Computed properties of P2O2S (P-3m1)

This crystal was derived from Bi2O2S (P-3m1) by replacing Bi by P.

r2SCAN: meta-GGA DFT (VASP), gave the structure
PBEsol: plane-wave DFT (Quantum ESPRESSO), relaxed for itself
RPA@r2SCAN: random-phase approximation (VASP), at the r2SCAN geometry

Computing times, on virtual CPUs of a shared Intel Xeon server
Method | k-points | One run
r2SCAN (VASP) | 15×15×8 | not given
PBEsol (Quantum ESPRESSO) | 15×15×8 | 2.6 min on 4 CPUs
MVS (VASP) | 15×15×8 | not given
LAK (VASP) | 15×15×8 | not given
HSE06 (VASP) | 8×8×4 | not given
RPA@r2SCAN (VASP) | n/a | not given
One run is the wall time to compute the 5-atom cell from scratch, at fixed geometry with those k-points, plus any analysis of its bands, orbitals and charges, which differs between methods. The RPA's time for a cell covers about twenty starts of its program, on the primitive cell and several k-meshes, which count as one run.

The cell's proportions changed by 75% as it relaxed. A machine-learned potential finds that this structure, once disturbed, distorts and gains at least 322 meV per atom. The formation energy's elemental references include orthorhombic P and the S8 molecule. The RPA's numerical error is about 5 meV per atom in a crystal with a clear gap and 15 in one without, or at times three times that, so it doesn't resolve smaller differences. The density of states is a broadened average over interpolated bands, and can be 20% or more from the value at the Fermi level itself.

The crystal is trigonal, P-3m1 (No. 164), with a = 4.517 Å, c = 4.459 Å. Its sites are O 2d (2/3, 1/3, 0.457); S 1a (0, 0, 0); P 2d (1/3, 2/3, 0.215).

Formation energy (eV/atom): r2SCAN gives −0.563, PBEsol gives −0.594, RPA@r2SCAN gives −0.533
Volume per atom (Å³): r2SCAN gives 15.75, PBEsol gives 14.08
Density of states at E_F (states/eV per atom): r2SCAN gives 0.17, PBEsol gives 0.19
Highest phonon at Γ (cm⁻¹): r2SCAN gives 1221, PBEsol gives 1114

It has no band gap in r2SCAN, and the states at the Fermi level are mainly S p and P p. LAK in the program VASP disagrees on the volume per atom, giving 16.93 Å³.

At 0 K, r2SCAN finds it unstable, with imaginary vibration at the zone centre (down to 98i cm⁻¹).